Relaxed structures: MgCd2HgTe4

The outermost plane of Te on both faces of a (11-20) film of MgCd2HgTe4 was replaced by S or Se. The film has 32 atoms in its cell. They relaxed, at the in-plane lattice that an earlier step gave it.

A (11-20) film of MgCd2HgTe4, about 9 Å thick, relaxed in PBEsol:
32
Lattice="15.1661 -0.0001 0 -1.3886 7.8263 0 0 0 19.8843" pbc="T T F"
Te 0.717 1.543 6.214
Te 11.711 3.446 6.271
Te 7.548 5.392 6.296
Te 3.457 7.37 6.251
Cd 3.322 1.667 7.136
Hg 14.326 3.641 7.143
Cd 10.165 5.561 7.148
Mg 6.038 7.503 7.179
Hg 0.097 0.098 8.488
Cd 11.098 2.103 8.628
Mg 6.965 4.042 8.621
Cd 2.813 6.01 8.582
Te 8.315 1.6 8.932
Te 4.212 3.567 8.929
Te 11.095 7.479 8.899
Te 0.065 5.502 8.961
Te 0.759 1.589 10.923
Te 11.789 3.565 10.985
Te 7.62 5.513 10.952
Te 3.518 7.48 10.956
Mg 7.66 0.129 11.264
Cd 3.507 2.097 11.302
Cd 10.403 6.016 11.257
Hg -0.597 4.011 11.396
Cd 10.859 1.648 12.736
Mg 6.732 3.59 12.705
Cd 2.628 5.58 12.748
Hg 13.631 7.554 12.741
Te 8.243 1.479 13.589
Te 4.151 3.457 13.633
Te 11.016 7.359 13.613
Te 0.022 5.456 13.67

A (11-20) film of MgCd2HgTe4, about 9 Å thick, with S for the outermost Te, relaxed in PBEsol:
32
Lattice="15.1661 -0.0001 0 -1.3886 7.8263 0 0 0 20.4562" pbc="T T F"
S 0.754 1.617 6.968
S 11.748 3.528 7.005
S 3.539 7.536 7.048
S 7.621 5.55 7.127
Cd 3.232 1.529 7.533
Hg 14.232 3.447 7.511
Cd 10.118 5.4 7.546
Mg 5.958 7.338 7.542
Hg 0.107 0.117 8.884
Mg 7.007 4.105 8.942
Cd 2.838 6.064 8.932
Cd 11.083 2.108 8.96
Te 8.299 1.603 9.096
Te 4.228 3.601 9.11
Te 0.08 5.502 9.133
Te 11.098 7.479 9.114
Te 0.774 1.588 11.323
Te 11.792 3.566 11.342
Te 3.534 7.514 11.346
Te 7.605 5.516 11.36
Mg 7.702 0.192 11.514
Cd 3.532 2.151 11.524
Cd 10.389 6.021 11.496
Hg -0.587 4.03 11.573
Cd 10.812 1.486 12.91
Mg 6.653 3.425 12.914
Cd 2.538 5.442 12.924
Hg 13.538 7.36 12.945
S 8.315 1.636 13.329
S 4.233 3.623 13.408
S 0.059 5.53 13.488
S 11.054 7.441 13.451

A (11-20) film of MgCd2HgTe4, about 9 Å thick, with Se for the outermost Te, relaxed in PBEsol:
32
Lattice="15.1661 -0.0001 0 -1.3886 7.8263 0 0 0 20.4562" pbc="T T F"
Se 0.738 1.578 6.764
Se 11.727 3.49 6.814
Se 3.503 7.46 6.827
Se 7.585 5.477 6.9
Cd 3.266 1.581 7.488
Hg 14.274 3.532 7.48
Cd 10.136 5.463 7.503
Mg 5.988 7.402 7.513
Hg 0.103 0.113 8.844
Cd 11.091 2.116 8.946
Mg 6.993 4.083 8.927
Cd 2.834 6.046 8.908
Te 8.307 1.604 9.147
Te 11.096 7.486 9.14
Te 4.224 3.588 9.153
Te 0.078 5.505 9.184
Te 0.772 1.592 11.273
Te 11.79 3.572 11.316
Te 7.612 5.517 11.309
Te 3.53 7.501 11.304
Mg 7.687 0.17 11.529
Cd 3.529 2.133 11.548
Cd 10.397 6.029 11.51
Hg -0.591 4.026 11.613
Mg 6.682 3.489 12.943
Cd 10.831 1.55 12.954
Cd 2.572 5.494 12.968
Hg 13.58 7.445 12.977
Se 8.28 1.563 13.556
Se 4.197 3.547 13.63
Se 11.033 7.403 13.642
Se 0.044 5.491 13.692
